Crystal record: VTaSiC3 (P3m1)

VTaSiC3 was derived from NbWSiC3 (P3m1; itself made from SiC by substitution) by replacing Nb by V, then replacing W by Ta.

How was it computed?
Structure relaxed by r2SCAN in the program VASP. Also run on that structure: the hybrid HSE06 (VASP) and RPA@r2SCAN (VASP). Relaxed separately: PBEsol (VASP).

Computing times, on virtual CPUs of a shared Intel Xeon server
Method | k-points | One run
r2SCAN (VASP) | 15×15×5 | not given
r2SCAN (GPAW) | 15×15×5 | 78 s on 8 CPUs
PBEsol (VASP) | 15×15×5 | not given
SCAN (VASP) | 15×15×5 | not given
mBEEF (VASP) | 15×15×5 | not given
HSE06 (VASP) | 12×12×4 | not given
HSE12s (VASP) | 12×12×4 | not given
RPA@r2SCAN (VASP) | n/a | not given
PBEsol+DMFT (w2dynamics) | 18×18×6 | not given
One run is the wall time to compute the 6-atom cell from scratch, at fixed geometry with those k-points, plus any analysis of its bands, orbitals and charges, which differs between methods. HSE06 (VASP) takes its exact exchange from every second k-point along each axis. The RPA's time for a cell covers about twenty starts of its program, on the primitive cell and several k-meshes, which count as one run. DMFT's k-points and times are for primitive cells, which can have fewer atoms, and one run covers its bands and all the iterations of its loop.

The formation energy's elemental references include diamond-cubic C. The RPA's numerical error is about 5 meV per atom in a crystal with a clear gap and 15 in one without, or at times three times that, so it doesn't resolve smaller differences. HSE06 tends to make a metal's bands too wide and its moments too large, so a GGA is often nearer to measurement. The density of states is a broadened average over interpolated bands, and can be 20% or more from the value at the Fermi level itself.

Where are the atoms?
The crystal is trigonal, P3m1 (No. 156), with a = 3.190 Å, c = 8.154 Å. Its sites are C 1a (0, 0, 0.980), 1b (1/3, 2/3, 0.352), 1c (2/3, 1/3, 0.676); Si 1c (2/3, 1/3, 0.911); V 1b (1/3, 2/3, 0.589); Ta 1a (0, 0, 0.243).

What does the calculation predict?
Property | r2SCAN | HSE06 | PBEsol | RPA@r2SCAN
Formation energy (eV/atom) | −0.037 | n/a | 0.102 | 0.095
Volume per atom (Å³) | 11.98 | n/a | 11.82 | n/a
Density of states at E_F (states/eV per atom) | 0.43 | 0.32 | 0.46 | n/a

It has no band gap in r2SCAN, and the states at the Fermi level are mainly V d and Ta d. It has none in HSE06 or HSE12s either. Dynamical mean-field theory (PBEsol+DMFT in w2dynamics; U = 4.9 eV and J = 0.64 eV on V d) describes the paramagnet at 600 K. Such results depend on U and J. The paramagnet is a Fermi liquid. It has a mass enhancement of 1.1 and no large unscreened d moment.

What is known of its stability?
At 0 K, the machine-learned potential PET-MAD-S 1.6 finds no imaginary vibration in a supercell of 24 atoms.